Relaxed structures: Na2Zn2AsP

In Na2Zn2AsP, every P atom was replaced by Sb or Bi. Each began in the structure of Na2Zn2AsP, and the atoms and the lattice relaxed within its symmetry.

Na2Zn2AsP (P-4m2), relaxed in PBEsol (GPAW):
{"group": "P-4m2", "cell": {"a": 4.344, "c": 6.145}, "sites": [["As", "1c", 0.5, 0.5, 0.5], ["Na", "2g", 0, 0.5, 0.2448], ["P", "1a", 0, 0, 0], ["Zn", "2g", 0, 0.5, 0.7548]]}

Na2Zn2AsP (P-4m2), relaxed in MS1 (VASP):
{"group": "P-4m2", "cell": {"a": 4.376, "c": 6.168}, "sites": [["As", "1c", 0.5, 0.5, 0.5], ["Na", "2g", 0, 0.5, 0.2435], ["P", "1a", 0, 0, 0], ["Zn", "2g", 0, 0.5, 0.7506]]}

Na2Zn2AsP (P-4m2), relaxed in HSE06 (VASP):
{"group": "P-4m2", "cell": {"a": 4.376, "c": 6.2}, "sites": [["As", "1c", 0.5, 0.5, 0.5], ["Na", "2g", 0, 0.5, 0.2448], ["P", "1a", 0, 0, 0], ["Zn", "2g", 0, 0.5, 0.7545]]}

Na2Zn2AsP (P-4m2), relaxed in SCAN0 (VASP):
{"group": "P-4m2", "cell": {"a": 4.331, "c": 6.136}, "sites": [["As", "1c", 0.5, 0.5, 0.5], ["Na", "2g", 0, 0.5, 0.2469], ["P", "1a", 0, 0, 0], ["Zn", "2g", 0, 0.5, 0.7564]]}

Na2Zn2AsP (P-4m2), relaxed in optB88-vdW (SIESTA):
{"group": "P-4m2", "cell": {"a": 4.393, "c": 6.222}, "sites": [["As", "1c", 0.5, 0.5, 0.5], ["Na", "2g", 0, 0.5, 0.2466], ["P", "1a", 0, 0, 0], ["Zn", "2g", 0, 0.5, 0.7566]]}

Na2Zn2SbAs (P-4m2), unstable to distortion according to a learned potential, relaxed in r2SCAN (GPAW):
{"group": "P-4m2", "cell": {"a": 4.569, "c": 6.488}, "sites": [["As", "1c", 0.5, 0.5, 0.5], ["Na", "2g", 0, 0.5, 0.2706], ["Sb", "1a", 0, 0, 0], ["Zn", "2g", 0, 0.5, 0.7464]]}

Na2Zn2SbAs (P-4m2), unstable to distortion according to a learned potential, relaxed in MS1 (VASP):
{"group": "P-4m2", "cell": {"a": 4.544, "c": 6.518}, "sites": [["As", "1c", 0.5, 0.5, 0.5], ["Na", "2g", 0, 0.5, 0.2718], ["Sb", "1a", 0, 0, 0], ["Zn", "2g", 0, 0.5, 0.7492]]}

Na2Zn2SbAs (P-4m2), unstable to distortion according to a learned potential, relaxed in HSE06 (VASP):
{"group": "P-4m2", "cell": {"a": 4.581, "c": 6.514}, "sites": [["As", "1c", 0.5, 0.5, 0.5], ["Na", "2g", 0, 0.5, 0.2698], ["Sb", "1a", 0, 0, 0], ["Zn", "2g", 0, 0.5, 0.7464]]}

Na2Zn2BiAs (P-4m2), unstable to distortion according to a learned potential, relaxed in r2SCAN (GPAW):
{"group": "P-4m2", "cell": {"a": 4.624, "c": 6.605}, "sites": [["As", "1c", 0.5, 0.5, 0.5], ["Bi", "1a", 0, 0, 0], ["Na", "2g", 0, 0.5, 0.2732], ["Zn", "2g", 0, 0.5, 0.74]]}

Na2Zn2BiAs (P-4m2), unstable to distortion according to a learned potential, relaxed in MS1 (VASP):
{"group": "P-4m2", "cell": {"a": 4.635, "c": 6.591}, "sites": [["As", "1c", 0.5, 0.5, 0.5], ["Bi", "1a", 0, 0, 0], ["Na", "2g", 0, 0.5, 0.2758], ["Zn", "2g", 0, 0.5, 0.7432]]}

Na2Zn2BiAs (P-4m2), unstable to distortion according to a learned potential, relaxed in HSE06 (VASP):
{"group": "P-4m2", "cell": {"a": 4.632, "c": 6.644}, "sites": [["As", "1c", 0.5, 0.5, 0.5], ["Bi", "1a", 0, 0, 0], ["Na", "2g", 0, 0.5, 0.2725], ["Zn", "2g", 0, 0.5, 0.7392]]}

Na2Zn2BiAs (P-4m2), unstable to distortion according to a learned potential, relaxed in optB88-vdW (SIESTA):
{"group": "P-4m2", "cell": {"a": 4.639, "c": 6.65}, "sites": [["As", "1c", 0.5, 0.5, 0.5], ["Bi", "1a", 0, 0, 0], ["Na", "2g", 0, 0.5, 0.2725], ["Zn", "2g", 0, 0.5, 0.7379]]}
